Zr6Si2P (P-62m)

Zr6Si2P was derived from Zr6Al2P (P-62m) by replacing Al by Si.

Method
Structure relaxed by r2SCAN in a DFT program. Relaxed separately: PBEsol and the machine-learned potential PET-MAD-S 1.6.

Computing times, on virtual CPUs of a shared AMD EPYC server
Method | k-points | One run
r2SCAN | 5×5×9 | 54 s on 1 CPU
PBEsol | 5×5×9 | 29 s on 1 CPU
r2SCAN+D3(BJ) | 5×5×9 | 43 s on 1 CPU
HSE06 | 5×5×9 | 61 s on 6 CPUs
PET-MAD-S 1.6 | n/a | under 1 s on 1 CPU
One run is the wall time to compute the 9-atom cell from scratch, at fixed geometry with those k-points, plus any analysis of its bands, orbitals and charges, which differs between methods.

The formation energy's elemental references include orthorhombic P. The resistivity is only the part that phonons cause in a perfect, ordered crystal, by the Boltzmann equation with harmonic phonons and no thermal expansion. In tests, half of 74 compounds measured 1.1 to 2 times r2SCAN's value, or 1.2 to 2.1 times PBEsol's, in part from their defects. A quarter measured more, carbides often several times as much, and a few about a third less than was computed. The mean over directions is the inverse of the mean conductivity, and is near a polycrystal's value.

Structure
The crystal is hexagonal (P-62m). Its primitive cell in POSCAR format:
Zr6Si2P
1.0
7.3114 0 0
-3.6557 6.3318 0
0 0 3.7688
Si P Zr
2 1 6
Direct
0.6667 0.3333 0
0.3333 0.6667 0
0 0 0.5
0 0.7458 0
0.7458 0 0
0.2542 0.2542 0
0 0.4037 0.5
0.4037 0 0.5
0.5963 0.5963 0.5

Properties
Property | Method and value
Formation energy (eV/atom) | r2SCAN gives −0.942, PBEsol gives −0.942, PET-MAD-S 1.6 gives −0.915
Volume per atom (Å³) | r2SCAN gives 19.39, PBEsol gives 18.84, PET-MAD-S 1.6 gives 19.52
Resistivity from phonons at 300 K (mean over directions), in μΩ cm | r2SCAN gives 29.6, PBEsol gives 28.9
Bulk modulus (GPa) | PBEsol gives 142, PET-MAD-S 1.6 gives 113

It has no band gap in r2SCAN, and the states at the Fermi level are mainly Zr d. It has none in HSE06 either.

Stability
At 0 K, r2SCAN finds no imaginary vibration in a supercell of 144 atoms.